Relaxed structures from a DFT study of Cl on Se's site in As2Se3 (P21/c)

They can include metastable forms and reference structures, such as a clean host or a free molecule. Learned potentials proposed many of the starting structures, and made any amorphous part.

A periodic cell (As24ClSe35, charge +1), relaxed in r2SCAN+rVV10:
60
Lattice="0 9.9959 0 0.1042 0 12.0943 12.9675 0 0.0064" pbc="T T T"
As 3.671 6.684 0.149
As 8.044 6.716 0.104
As 12.478 6.669 0.292
Se 4.297 8.802 1.1
Se 8.726 8.772 1.126
Se 0.102 8.771 1.249
Se 1.931 2.016 1.476
Se 6.245 1.981 1.456
Se 10.609 1.986 1.474
Se 6.46 5.925 1.786
Se 2.257 5.905 1.935
Se 10.837 5.874 1.884
As 10.243 8.006 2.84
As 5.901 8.062 2.775
As 1.7 8.06 2.916
As 0.507 3.02 3.188
As 4.852 2.999 3.186
As 9.205 3.008 3.197
Se 4.244 0.895 4.197
Se 8.613 0.893 4.208
Se 12.915 0.907 4.216
Se 4.562 7.027 4.534
Se 0.303 7.043 4.636
Se 8.81 7.005 4.564
Se 6.426 3.786 4.844
Se 2.082 3.809 4.851
Se 10.738 3.805 4.896
As 2.733 1.772 5.907
As 7.091 1.754 5.915
As 11.413 1.767 5.942
As 10.236 8.183 6.144
As 5.969 8.258 6.137
As 1.789 8.236 6.168
Se 2.44 6.169 7.208
Se 6.472 6.181 7.243
Cl 10.956 6.346 7.223
Se 4.155 2.993 7.499
Se 8.486 2.988 7.511
Se 12.808 3.011 7.525
Se 8.765 9.003 7.878
Se 0.296 9.12 7.911
Se 4.48 9.146 7.873
As 8.112 6.899 8.886
As 3.993 6.996 8.858
As 2.723 2.029 9.216
As 7.087 1.974 9.232
As 11.416 1.973 9.245
As 0.214 7.15 9.235
Se 10.83 4.087 10.241
Se 2.17 4.129 10.268
Se 6.492 4.078 10.255
Se 2.354 8.035 10.542
Se 6.773 7.977 10.596
Se 11.396 7.95 10.653
Se 4.296 1.202 10.865
Se 8.649 1.172 10.897
Se 12.982 1.2 10.929
As 0.639 3.248 11.971
As 4.956 3.218 11.961
As 9.323 3.214 11.954

A periodic cell (As24ClSe35, charge -1), relaxed in r2SCAN+rVV10:
60
Lattice="0 9.9959 0 0.1042 0 12.0943 12.9675 0 0.0064" pbc="T T T"
As 3.773 6.738 0.119
As 8.086 6.726 0.114
As 12.401 6.748 0.144
Se 8.723 8.794 1.132
Se 0.13 8.799 1.166
Se 4.418 8.78 1.178
Se 1.901 2.003 1.512
Se 6.294 1.999 1.496
Se 10.639 2.086 1.5
Se 2.255 5.891 1.843
Se 6.565 5.885 1.831
Se 10.862 5.894 1.839
As 1.672 8.004 2.851
As 6.017 8.001 2.856
As 10.235 8.006 2.854
As 0.447 3.016 3.217
As 4.91 2.999 3.237
As 9.253 3.236 3.191
Se 4.267 0.886 4.212
Se 12.795 0.889 4.2
Se 8.944 0.965 4.34
Se 0.213 7.036 4.558
Se 4.616 6.99 4.573
Se 8.811 7.089 4.575
Se 6.516 3.727 4.885
Se 2.037 3.773 4.881
Se 10.789 3.953 4.853
As 2.727 1.729 5.912
As 7.249 1.688 5.935
As 11.263 1.758 5.905
As 10.095 8.659 6.018
As 1.601 8.254 6.158
As 6.015 8.252 6.168
Se 2.295 6.205 7.195
Se 6.664 6.191 7.211
Se 12.86 2.886 7.506
Se 4.138 2.951 7.503
Cl 11.158 6.033 7.507
Se 8.532 3.014 7.556
Se 12.986 9.049 7.834
Se 4.477 9.089 7.884
Se 8.696 9.145 7.851
As 8.228 6.938 8.879
As 3.877 6.966 8.861
As 12.609 6.935 8.951
As 11.443 1.942 9.212
As 2.739 1.96 9.248
As 7.107 1.998 9.267
Se 10.857 4.064 10.234
Se 2.189 4.069 10.276
Se 6.468 4.101 10.269
Se 6.791 7.921 10.582
Se 2.48 7.977 10.596
Se 11.141 7.96 10.598
Se 4.33 1.174 10.915
Se 12.996 1.165 10.911
Se 8.637 1.215 10.951
As 0.629 3.211 11.972
As 4.972 3.211 11.987
As 9.37 3.266 11.977

A periodic cell (As24ClSe35, atomic moments summing to 0.6 μB), relaxed in r2SCAN+rVV10:
60
Lattice="0 9.9959 0 0.1042 0 12.0943 12.9675 0 0.0064" pbc="T T T"
As 3.74 6.738 0.142
As 8.095 6.735 0.124
As 12.411 6.739 0.173
Se 0.085 8.801 1.185
Se 4.394 8.791 1.174
Se 8.728 8.801 1.153
Se 1.941 2.002 1.479
Se 6.298 1.992 1.486
Se 10.608 2.058 1.496
Se 6.563 5.904 1.834
Se 2.225 5.894 1.862
Se 10.864 5.899 1.864
As 5.977 8.02 2.841
As 10.277 8.021 2.839
As 1.64 8.012 2.867
As 0.537 3.033 3.191
As 4.883 3.01 3.193
As 9.226 3.171 3.192
Se 4.282 0.903 4.198
Se 12.87 0.935 4.202
Se 8.685 1.026 4.18
Se 0.214 7.029 4.588
Se 4.585 6.997 4.566
Se 8.877 7.066 4.601
Se 2.107 3.794 4.865
Se 6.432 3.802 4.87
Se 10.782 3.913 4.899
As 2.759 1.743 5.911
As 7.136 1.772 5.915
As 11.381 1.821 5.923
As 10.095 8.652 5.98
As 1.638 8.23 6.175
As 5.98 8.23 6.175
Se 2.306 6.178 7.22
Se 6.629 6.166 7.208
Se 12.854 2.923 7.537
Se 4.165 2.96 7.513
Se 8.499 3.009 7.54
Cl 11.184 6.065 7.473
Se 0.091 9.029 7.881
Se 4.463 9.063 7.895
Se 8.757 9.092 7.895
As 3.875 6.948 8.898
As 8.216 6.917 8.86
As 12.639 6.92 8.965
As 2.776 1.942 9.247
As 11.427 1.945 9.246
As 7.098 1.967 9.251
Se 2.197 4.06 10.247
Se 10.827 4.061 10.247
Se 6.5 4.078 10.253
Se 6.813 7.929 10.582
Se 11.156 7.94 10.606
Se 2.464 7.977 10.613
Se 4.351 1.165 10.917
Se 8.659 1.179 10.922
Se 12.984 1.169 10.929
As 0.659 3.224 11.957
As 4.998 3.21 11.971
As 9.318 3.237 11.961

A periodic cell (As24ClSe35, charge +1), relaxed in r2SCAN+rVV10:
60
Lattice="0 9.9959 0 0.1042 0 12.0943 12.9675 0 0.0064" pbc="T T T"
As 3.77 6.734 0.158
As 12.434 6.73 0.177
As 8.11 6.753 0.167
Se 0.097 8.79 1.196
Se 4.414 8.796 1.179
Se 8.758 8.814 1.186
Se 2.063 1.989 1.42
Se 6.264 2.047 1.448
Se 10.554 2.037 1.465
Se 2.26 5.901 1.893
Se 6.58 5.919 1.878
Se 10.886 5.913 1.9
As 1.668 8.028 2.872
As 5.995 8.047 2.854
As 10.322 8.051 2.871
As 0.597 2.91 3.121
As 9.133 3.052 3.149
As 4.854 3.089 3.164
Cl 0.077 0.923 4.06
Se 4.354 0.944 4.175
Se 8.555 0.94 4.163
Se 0.256 7.021 4.587
Se 4.601 7.047 4.592
Se 8.904 7.082 4.6
Se 10.804 3.846 4.775
Se 6.433 3.868 4.84
Se 2.046 3.741 4.855
As 2.802 1.722 5.892
As 7.032 1.784 5.856
As 1.657 8.227 6.197
As 6.005 8.255 6.199
As 10.337 8.263 6.2
As 10.793 2.05 6.27
Se 2.336 6.171 7.217
Se 6.68 6.211 7.241
Se 10.972 6.191 7.226
Se 4.173 2.976 7.478
Se 8.555 3.04 7.451
Se 12.576 2.982 7.563
Se 0.153 9.048 7.927
Se 4.479 9.058 7.923
Se 8.836 9.097 7.938
As 3.893 6.931 8.911
As 12.543 6.923 8.923
As 8.235 6.98 8.931
As 2.814 1.925 9.208
As 7.102 1.917 9.248
As 11.369 1.88 9.401
Se 2.195 4.047 10.18
Se 6.557 4.085 10.172
Se 10.791 4.041 10.295
Se 2.482 7.942 10.631
Se 6.808 7.958 10.647
Se 11.145 7.94 10.651
Se 4.436 1.17 10.847
Se 8.605 1.152 10.941
Se 13.031 1.147 10.957
As 0.733 3.223 11.937
As 5.017 3.256 11.89
As 9.232 3.241 11.973

A periodic cell (As24ClSe35, charge -1), relaxed in r2SCAN+rVV10:
60
Lattice="0 9.9959 0 0.1042 0 12.0943 12.9675 0 0.0064" pbc="T T T"
As 3.738 6.736 0.135
As 8.117 6.811 0.14
As 12.406 6.799 0.157
Se 0.115 8.825 1.244
Se 4.342 8.779 1.228
Se 8.724 8.867 1.204
Se 6.307 1.966 1.462
Se 10.568 2.164 1.484
Se 1.482 2.012 1.713
Se 2.193 5.807 1.768
Se 6.588 5.928 1.835
Se 10.86 5.987 1.852
As 1.652 7.893 2.901
As 5.96 8.023 2.861
As 10.297 8.099 2.88
As 9 3.144 3.141
As 4.851 2.941 3.178
As 0.387 3.407 3.448
Se 4.356 0.838 4.236
Se 8.581 0.973 4.154
Cl 0.732 0.182 4.532
Se 0.288 6.782 4.602
Se 4.621 6.962 4.603
Se 8.854 7.15 4.594
Se 2.259 3.771 4.899
Se 6.366 3.805 4.869
Se 10.385 4.075 4.852
As 11.828 2.115 5.156
As 7.067 1.742 5.888
As 2.799 1.667 5.956
As 1.679 8.046 6.18
As 5.985 8.212 6.215
As 10.374 8.239 6.189
Se 12.892 2.978 7.253
Se 2.295 6.021 7.348
Se 6.697 6.175 7.258
Se 10.935 6.162 7.264
Se 8.492 2.948 7.491
Se 4.215 2.948 7.565
Se 0.155 9.003 7.844
Se 4.433 9.03 7.899
Se 8.856 9.102 7.906
As 3.856 6.913 8.933
As 12.533 6.937 8.931
As 8.252 6.992 8.922
As 11.429 1.932 8.971
As 7.069 1.959 9.218
As 2.774 1.963 9.269
Se 10.828 4.034 10.044
Se 6.46 4.063 10.248
Se 2.172 4.033 10.371
Se 2.454 7.972 10.628
Se 6.819 8.014 10.619
Se 11.127 8.003 10.621
Se 12.9 1.193 10.794
Se 8.669 1.206 10.883
Se 4.316 1.155 10.957
As 9.339 3.285 11.838
As 0.482 3.214 11.976
As 4.977 3.197 11.991

A periodic cell (As24ClSe35, atomic moments summing to 0.5 μB), relaxed in r2SCAN+rVV10:
60
Lattice="0 9.9959 0 0.1042 0 12.0943 12.9675 0 0.0064" pbc="T T T"
As 12.441 6.737 0.13
As 3.784 6.757 0.136
As 8.105 6.765 0.137
Se 0.12 8.784 1.155
Se 4.424 8.821 1.167
Se 8.761 8.817 1.176
Se 2.083 2.042 1.385
Se 6.226 2.046 1.499
Se 10.537 1.981 1.474
Se 2.268 5.903 1.856
Se 6.586 5.938 1.859
Se 10.904 5.923 1.855
As 1.689 8.033 2.839
As 10.329 8.046 2.855
As 5.994 8.055 2.851
As 0.533 2.856 3.082
As 9.245 3.044 3.246
As 4.846 3.057 3.23
Cl 0.15 0.815 3.931
Se 4.238 0.925 4.192
Se 8.669 0.938 4.273
Se 4.606 7.023 4.576
Se 8.922 7.047 4.579
Se 0.265 7.052 4.562
Se 10.983 3.802 4.776
Se 1.932 3.734 4.853
Se 6.419 3.807 4.897
As 2.705 1.72 5.902
As 7.08 1.76 5.941
As 11.16 1.93 6.226
As 1.673 8.245 6.176
As 6.01 8.235 6.182
As 10.338 8.248 6.184
Se 2.329 6.184 7.196
Se 6.677 6.183 7.225
Se 10.982 6.183 7.217
Se 4.082 2.969 7.483
Se 8.427 2.975 7.585
Se 12.779 3.029 7.638
Se 0.164 9.074 7.896
Se 4.487 9.069 7.897
Se 8.824 9.087 7.907
As 3.893 6.949 8.884
As 8.233 6.968 8.901
As 12.549 6.95 8.892
As 2.722 1.942 9.232
As 7 1.983 9.267
As 11.398 1.955 9.323
Se 2.161 4.078 10.209
Se 6.454 4.106 10.259
Se 10.776 4.066 10.304
Se 2.49 7.962 10.605
Se 6.813 7.976 10.613
Se 11.151 7.969 10.618
Se 4.324 1.201 10.895
Se 8.569 1.188 10.945
Se 12.986 1.177 10.966
As 0.694 3.24 11.953
As 9.24 3.235 12
As 4.936 3.259 11.972

A periodic cell (As24ClSe35, charge +1), relaxed in r2SCAN+rVV10:
60
Lattice="0 9.9959 0 0.1042 0 12.0943 12.9675 0 0.0064" pbc="T T T"
As 3.799 6.658 0.119
As 8.081 6.774 0.133
As 12.506 6.735 0.169
Se 0.265 8.8 1.196
Se 4.259 8.777 1.221
Se 8.746 8.824 1.179
Se 1.902 2.032 1.464
Se 6.243 2.001 1.464
Se 10.57 2.019 1.479
Se 10.924 5.957 1.848
Se 2.333 5.868 1.901
Se 6.553 5.958 1.855
As 1.991 8.117 2.721
As 5.973 8.063 2.863
As 10.302 8.055 2.862
As 0.465 3.015 3.174
As 4.827 3.006 3.181
As 9.161 3.043 3.192
Se 4.221 0.896 4.197
Se 8.571 0.926 4.196
Se 12.871 0.903 4.193
Se 4.613 6.998 4.583
Se 8.883 7.045 4.578
Cl 0.505 7.146 4.609
Se 2.046 3.822 4.825
Se 6.373 3.802 4.859
Se 10.717 3.83 4.866
As 2.683 1.788 5.888
As 7.063 1.767 5.913
As 11.38 1.779 5.912
As 5.986 8.225 6.201
As 10.292 8.248 6.191
As 1.968 8.325 6.357
Se 2.378 6.11 7.185
Se 6.64 6.176 7.239
Se 10.972 6.209 7.238
Se 4.111 2.962 7.501
Se 8.462 2.995 7.51
Se 12.787 2.992 7.517
Se 4.312 9.002 7.873
Se 0.288 9.07 7.913
Se 8.78 9.104 7.902
As 3.905 6.823 8.916
As 12.595 6.931 8.882
As 8.206 6.982 8.91
As 2.708 1.964 9.234
As 7.072 1.968 9.232
As 11.376 1.97 9.23
Se 2.13 4.078 10.233
Se 6.464 4.071 10.241
Se 10.809 4.083 10.243
Se 2.482 7.865 10.616
Se 6.776 8.001 10.623
Se 11.237 7.961 10.636
Se 4.28 1.188 10.905
Se 8.634 1.202 10.913
Se 12.929 1.185 10.919
As 0.594 3.238 11.95
As 4.949 3.226 11.957
As 9.29 3.249 11.963

A periodic cell (As24ClSe35, charge -1), relaxed in r2SCAN+rVV10:
60
Lattice="0 9.9959 0 0.1042 0 12.0943 12.9675 0 0.0064" pbc="T T T"
As 3.592 6.6 0.09
As 12.43 6.726 0.134
As 8.044 6.795 0.085
Se 4.177 8.679 1.205
Se 8.706 8.824 1.17
Se 0.127 8.74 1.251
Se 1.996 1.979 1.504
Se 6.269 1.989 1.485
Se 10.611 1.981 1.494
Se 6.551 5.911 1.796
Se 10.79 5.895 1.76
Se 2.141 5.709 1.964
As 5.883 8.015 2.776
As 10.276 7.999 2.816
As 1.639 7.853 2.911
As 0.611 3.031 3.223
As 9.235 3.024 3.219
As 4.848 3.063 3.175
Se 4.301 0.948 4.227
Se 8.593 0.925 4.223
Se 0.073 0.89 4.306
Cl 0.127 6.948 4.435
Se 4.561 6.98 4.548
Se 8.879 7.041 4.581
Se 2.186 3.891 4.803
Se 6.431 3.853 4.838
Se 10.808 3.793 4.884
As 2.799 1.783 5.945
As 7.06 1.807 5.91
As 11.488 1.752 5.954
As 5.862 8.316 6.104
As 10.307 8.254 6.169
As 2.122 8.45 6.399
Se 11.021 6.247 7.233
Se 6.482 6.287 7.242
Se 2.387 6.154 7.314
Se 8.49 3.02 7.498
Se 12.855 3.026 7.55
Se 4.207 3.057 7.523
Se 4.097 9.33 7.51
Se 8.774 9.121 7.868
Se 0.345 9.174 7.937
As 8.112 7.016 8.861
As 12.679 7 8.851
As 3.883 6.7 9.052
As 7.125 1.972 9.226
As 2.8 2.064 9.24
As 11.47 1.975 9.268
Se 2.22 4.15 10.331
Se 6.532 4.063 10.255
Se 10.858 4.08 10.279
Se 2.414 7.864 10.613
Se 6.706 8.004 10.596
Se 11.213 7.973 10.584
Se 4.341 1.167 10.885
Se 8.699 1.166 10.883
Se 13.014 1.156 10.933
As 0.698 3.192 12.015
As 4.999 3.196 11.959
As 9.326 3.205 11.972

A periodic cell (As24ClSe35, atomic moments summing to 0.5 μB), relaxed in r2SCAN+rVV10:
60
Lattice="0 9.9959 0 0.1042 0 12.0943 12.9675 0 0.0064" pbc="T T T"
As 12.412 6.739 0.126
As 8.063 6.79 0.112
As 3.721 6.654 0.17
Se 4.26 8.75 1.22
Se 0.124 8.773 1.21
Se 8.714 8.834 1.175
Se 1.956 1.976 1.489
Se 6.279 1.975 1.477
Se 10.6 2.005 1.483
Se 6.571 5.934 1.842
Se 10.811 5.918 1.78
Se 2.204 5.797 1.897
As 5.939 8.041 2.827
As 10.288 8.025 2.828
As 1.667 7.942 2.859
As 0.548 3.003 3.2
As 4.869 3.025 3.175
As 9.215 3.048 3.201
Se 4.286 0.925 4.215
Se 8.612 0.94 4.211
Se 12.944 0.896 4.252
Cl 0.221 6.963 4.389
Se 4.577 6.991 4.562
Se 8.897 7.05 4.584
Se 2.119 3.842 4.828
Se 6.428 3.831 4.847
Se 10.782 3.834 4.866
As 2.781 1.801 5.924
As 7.084 1.79 5.913
As 11.433 1.791 5.936
As 5.897 8.276 6.147
As 10.315 8.272 6.171
As 2.119 8.46 6.46
Se 2.288 6.146 7.242
Se 6.542 6.245 7.247
Se 11.039 6.254 7.214
Se 4.179 3.038 7.517
Se 8.491 3.017 7.505
Se 12.833 3.027 7.531
Se 4.143 9.164 7.674
Se 8.796 9.111 7.888
Se 0.336 9.181 7.967
As 8.161 6.998 8.88
As 12.638 7.013 8.872
As 3.807 6.603 9.002
As 2.78 2.003 9.231
As 7.121 1.967 9.228
As 11.436 1.987 9.247
Se 2.199 4.091 10.294
Se 6.512 4.057 10.253
Se 10.843 4.093 10.261
Se 2.459 7.817 10.64
Se 6.743 7.99 10.6
Se 11.174 7.989 10.589
Se 4.338 1.147 10.881
Se 8.695 1.185 10.893
Se 12.979 1.175 10.925
As 0.663 3.203 11.995
As 4.989 3.18 11.955
As 9.316 3.232 11.965

A periodic cell (As24ClSe35, charge -1), relaxed in r2SCAN+rVV10:
60
Lattice="0 9.9959 0 0.1042 0 12.0943 12.9675 0 0.0064" pbc="T T T"
As 3.806 6.738 0.131
As 8.117 6.728 0.102
As 12.449 6.718 0.16
Se 8.755 8.796 1.112
Se 0.168 8.78 1.164
Se 4.451 8.787 1.175
Se 1.869 2.015 1.505
Se 6.269 2.022 1.485
Se 10.597 2.09 1.485
Se 6.598 5.889 1.824
Se 10.895 5.904 1.849
Se 2.294 5.886 1.856
As 6.054 8.005 2.848
As 10.272 8.026 2.847
As 1.707 8.003 2.859
As 0.404 3.007 3.215
As 4.864 3.015 3.217
As 9.225 3.24 3.189
Se 4.254 0.889 4.184
Se 12.745 0.862 4.161
Se 8.836 1.002 4.257
Se 0.247 7.036 4.566
Se 4.649 6.999 4.562
Se 8.863 7.117 4.572
Se 1.996 3.75 4.884
Se 6.446 3.765 4.88
Se 10.76 3.941 4.859
As 2.714 1.706 5.896
As 7.189 1.717 5.903
As 11.194 1.694 5.862
As 10.197 8.602 6.07
As 1.651 8.239 6.163
As 6.047 8.264 6.155
Se 2.358 6.189 7.195
Se 6.697 6.208 7.207
Se 12.807 2.758 7.488
Se 4.111 2.933 7.495
Se 8.508 2.999 7.534
Cl 11.342 5.954 7.527
Se 8.726 9.166 7.824
Se 0.101 9.028 7.864
Se 4.511 9.096 7.879
As 3.933 6.973 8.867
As 8.272 6.967 8.86
As 12.745 6.905 8.982
As 2.715 1.946 9.248
As 11.389 1.873 9.218
As 7.07 1.987 9.24
Se 10.818 4.021 10.204
Se 6.443 4.097 10.241
Se 2.151 4.063 10.253
Se 6.823 7.924 10.569
Se 11.214 7.916 10.59
Se 2.523 7.982 10.599
Se 12.966 1.147 10.92
Se 4.308 1.181 10.919
Se 8.575 1.201 10.947
As 9.324 3.26 11.948
As 0.598 3.209 11.954
As 4.951 3.229 11.97

A periodic cell (As48ClSe71, charge +1), relaxed in r2SCAN+rVV10:
120
Lattice="0.1042 9.9959 12.0943 -0.1042 9.9959 -12.0943 -12.9675 9.9959 -0.0064" pbc="T T T"
Se -2.514 12.015 -10.605
Se -6.604 15.913 -10.279
As -11.368 18.029 -9.158
As -3.912 13.041 -8.878
Se -4.5 10.921 -7.885
Se -0.187 10.911 -7.88
Se -12.813 17.017 -7.471
Se -8.515 17.017 -7.511
Se -6.676 13.805 -7.225
Se -2.353 13.813 -7.194
As -6.012 11.767 -6.164
As -1.695 11.765 -6.152
As -10.361 21.754 -6.17
As -2.768 8.25 -5.893
As -11.425 18.249 -5.865
As -7.126 18.264 -5.907
Se -6.489 16.198 -4.871
Cl -2.111 16.304 -4.857
Se -2.129 6.195 -4.846
Se -10.765 16.193 -4.836
Se -8.952 12.998 -4.573
Se -4.625 13.005 -4.564
Se -0.303 13.01 -4.566
Se -8.956 22.983 -4.571
Se -4.294 9.097 -4.181
Se -4.222 19.011 -4.193
Se -12.95 19.088 -4.159
Se -8.625 19.103 -4.176
As -4.873 6.981 -3.18
As -0.56 6.965 -3.166
As -4.916 16.922 -3.189
As -9.195 16.978 -3.171
As -10.374 12.007 -2.852
As -12.874 27.149 -2.852
As -6.025 11.982 -2.842
As -1.709 11.995 -2.843
As -10.369 21.987 -2.844
As -6.045 21.971 -2.842
Se -2.305 4.093 -1.835
Se -10.94 14.118 -1.835
Se -6.624 14.092 -1.833
Se -2.275 14.111 -1.835
Se -10.948 24.099 -1.819
Se -6.274 8.006 -1.458
Se -6.261 17.979 -1.47
Se -1.975 7.971 -1.444
Se -10.61 17.986 -1.449
Se -1.67 17.973 -1.431
Se -0.142 1.216 -1.15
Se -8.794 11.205 -1.2
Se -4.448 11.204 -1.176
Se -0.139 11.189 -1.178
Se -8.801 21.19 -1.177
Se -4.475 21.186 -1.173
As -3.811 3.237 -0.112
As -8.138 13.234 -0.117
As -12.453 13.263 -0.118
As -3.796 13.251 -0.127
As -12.468 23.217 -0.108
As -8.141 23.23 -0.119
As -4.914 6.751 0.144
As -4.861 16.748 0.132
As -9.206 16.752 0.136
As -0.577 6.744 0.152
As -9.287 26.685 0.171
As -0.479 16.67 0.294
Se -8.657 8.798 1.139
Se -4.251 8.793 1.206
Se -12.908 18.795 1.197
Se -8.538 18.805 1.175
Se -4.176 18.803 1.155
Se -12.822 28.769 1.24
Se -11.068 12.017 1.478
Se -6.751 11.989 1.475
Se -2.413 12.003 1.477
Se -11.07 21.993 1.489
Se -6.74 22.009 1.478
Se -2.092 5.883 1.866
Se -10.711 15.909 1.859
Se -6.364 15.911 1.854
Se -2.088 15.885 1.913
Se -10.71 25.875 1.937
As -7.063 8.042 2.821
As -11.304 18.033 2.837
As -6.947 18.045 2.829
As -2.672 8.004 2.856
As -2.655 18.031 2.874
As -12.476 13.027 3.204
As -8.149 13.012 3.204
As -3.829 12.995 3.206
As -12.48 22.996 3.215
As -8.146 23.017 3.206
Se -8.734 10.898 4.212
Se -4.408 10.879 4.216
Se -0.091 10.883 4.228
Se -8.727 20.902 4.208
Se -4.117 7.004 4.574
Se -12.66 17.002 4.589
Se -8.34 17.029 4.562
Se -4.068 17.024 4.597
Se -10.89 13.804 4.864
Se -6.572 13.795 4.87
Se -2.267 13.788 4.884
Se -10.914 23.794 4.881
As -5.923 11.751 5.929
As -1.606 11.75 5.94
As -10.238 21.754 5.927
As -11.211 18.224 6.129
As -2.682 8.156 6.152
As -6.956 18.259 6.171
Se -10.554 16.179 7.204
Se -6.394 16.204 7.27
Se -4.529 12.981 7.528
Se -0.213 12.982 7.536
Se -12.699 19.103 7.895
Se -8.488 19.144 7.88
As -9.002 17.008 8.862
As -1.613 11.972 9.267
Se -6.518 14.091 10.259
Se -10.592 18.049 10.564

A periodic cell (As48ClSe71, charge -1), relaxed in r2SCAN+rVV10:
120
Lattice="0.1042 9.9959 12.0943 -0.1042 9.9959 -12.0943 -12.9675 9.9959 -0.0064" pbc="T T T"
Se -2.477 12.061 -10.596
Se -6.491 15.901 -10.282
As -11.355 18.031 -9.249
As -3.856 13.096 -8.855
Se -0.157 10.925 -7.918
Se -4.453 10.963 -7.894
Se -12.772 17.027 -7.524
Se -8.442 17.011 -7.516
Se -6.661 13.821 -7.225
Se -2.292 13.861 -7.166
As -5.98 11.779 -6.173
As -1.645 11.768 -6.175
As -10.272 21.736 -6.196
As -2.736 8.274 -5.912
As -11.378 18.244 -5.913
As -7.036 18.253 -5.914
Se -2.088 6.211 -4.871
Se -10.731 16.191 -4.869
Se -6.426 16.189 -4.843
Se -0.185 12.893 -4.583
Se -8.939 12.994 -4.584
Se -4.588 13.005 -4.575
Cl -1.848 16.07 -4.604
Se -8.887 22.964 -4.589
Se -4.259 9.113 -4.198
Se -12.896 19.09 -4.193
Se -8.577 19.103 -4.199
Se -4.377 19.129 -4.245
As -4.852 6.99 -3.21
As -0.521 6.972 -3.193
As -4.836 16.937 -3.198
As -9.158 16.984 -3.203
As -0.411 16.971 -3.147
As -1.64 11.948 -2.862
As -5.997 11.996 -2.85
As -10.294 21.961 -2.856
As -10.34 11.996 -2.846
As -5.965 21.982 -2.844
Se -2.224 14.077 -1.89
Se -10.881 24.079 -1.852
Se -2.259 4.123 -1.828
Se -10.886 14.121 -1.839
Se -6.592 14.112 -1.847
Se -6.269 8.004 -1.498
Se -1.934 8 -1.477
Se -6.223 17.948 -1.473
Se -10.576 17.986 -1.473
Se -1.897 17.976 -1.493
Se -0.105 1.217 -1.188
Se -8.758 11.199 -1.187
Se -4.42 11.218 -1.198
Se -0.075 11.175 -1.186
Se -8.713 21.191 -1.188
Se -4.421 21.208 -1.151
As -3.723 13.267 -0.155
As -3.773 3.275 -0.112
As -8.081 13.235 -0.121
As -12.414 13.252 -0.138
As -12.421 23.226 -0.14
As -8.086 23.241 -0.133
As -4.869 6.783 0.107
As -0.572 6.76 0.143
As -4.836 16.747 0.144
As -9.187 16.758 0.13
As -0.512 16.773 0.135
As -9.172 26.765 0.124
Se -8.516 8.812 1.185
Se -4.238 8.835 1.155
Se -12.876 18.799 1.185
Se -8.539 18.808 1.18
Se -4.186 18.809 1.175
Se -12.811 28.822 1.171
Se -11.017 12.032 1.47
Se -6.653 12.01 1.458
Se -2.348 12.088 1.451
Se -11.047 22.006 1.481
Se -6.698 22.026 1.485
Se -2.104 5.913 1.849
Se -10.704 15.909 1.847
Se -2.03 15.921 1.843
Se -10.687 25.905 1.84
Se -6.364 15.916 1.864
As -6.961 18.04 2.844
As -2.611 18.046 2.846
As -6.921 8.016 2.856
As -2.714 8.025 2.86
As -11.312 18.02 2.856
As -3.756 13.214 3.134
As -12.412 13.049 3.197
As -8.025 13.012 3.208
As -12.486 23.026 3.198
As -8.126 23.033 3.2
Se -8.646 10.894 4.186
Se -0.127 10.915 4.212
Se -8.716 20.918 4.204
Se -4.041 10.958 4.288
Se -4.136 7.082 4.576
Se -12.73 17.033 4.568
Se -8.356 17.017 4.572
Se -4.04 17.08 4.575
Se -2.196 13.932 4.771
Se -6.42 13.724 4.868
Se -10.825 13.796 4.863
Se -10.895 23.806 4.856
As -5.704 11.676 5.909
As -1.709 11.79 5.88
As -10.247 21.765 5.919
As -2.877 8.674 6.007
As -11.34 18.267 6.157
As -6.971 18.261 6.168
Se -10.662 16.219 7.213
Se -6.312 16.209 7.205
Se -4.43 13.005 7.545
Se -0.206 13.014 7.506
Se -12.893 19.085 7.845
Se -8.492 19.105 7.884
As -9.078 16.987 8.88
As -1.575 12.007 9.229
Se -6.466 14.108 10.244
Se -10.468 18.01 10.611
